Relaxed structures: CsRbAg4I6

The amount of Te in CsRbAg4I6 was varied, by putting it in place of one I atom (site 4 of 4) in cells of 24 and 12 atoms. In each cell the atoms and the lattice relaxed.

Te substituting for I (site 4 of 4) in CsRbAg4I6 (Amm2), 8.33% Te, spin-polarized, relaxed in PBEsol (VASP):
24
Lattice="5.4171 -7.0335 5.8442 5.5007 7.0971 5.8442 -5.5007 -7.0971 5.8442" pbc="T T T"
I 0.131 -1.546 1.461
Ag 2.18 0.233 2.938
Cs 0.018 -4.116 4.262
I 3.241 -1.866 4.451
Ag -3.321 -6.864 5.829
Ag 1.869 0.127 5.828
I 1.454 -5.966 7.305
Te -1.977 -5.109 7.305
Rb 5.39 -2.879 7.305
I 0.073 -1.605 7.305
I 3.012 2.169 7.305
Ag 3.495 -7.245 8.774
Ag 1.869 0.127 8.782
I 5.326 -5.445 10.059
I 7.641 -2.017 10.072
I 3.241 -1.866 10.16
Cs 0.018 -4.116 10.349
I -0.175 -12.542 10.396
I 2.14 -9.114 10.383
Ag 3.517 -7.097 11.679
Ag 8.996 -0.148 11.68
I 2.414 -5.016 13.149
Rb 5.436 -2.498 13.149
Ag 3.517 -7.097 14.62

Te substituting for I (site 4 of 4) in CsRbAg4I6 (Amm2), 16.7% Te, spin-polarized, relaxed in PBEsol (VASP):
12
Lattice="0 0 5.8773 5.156 -7.1888 0 5.3735 7.3546 0" pbc="T T T"
Rb 5.129 -3.073 1.469
Te 3.372 1.944 1.469
I 7.072 1.923 1.469
I 5.42 5.85 1.469
Ag 2.204 0.078 2.948
Ag 8.631 0.14 2.954
I 5.197 -5.623 4.408
I 3.038 -2.122 4.408
I 7.136 -1.723 4.408
Cs 5.143 3.382 4.408
Ag 2.204 0.078 5.868
Ag 8.631 0.14 5.862
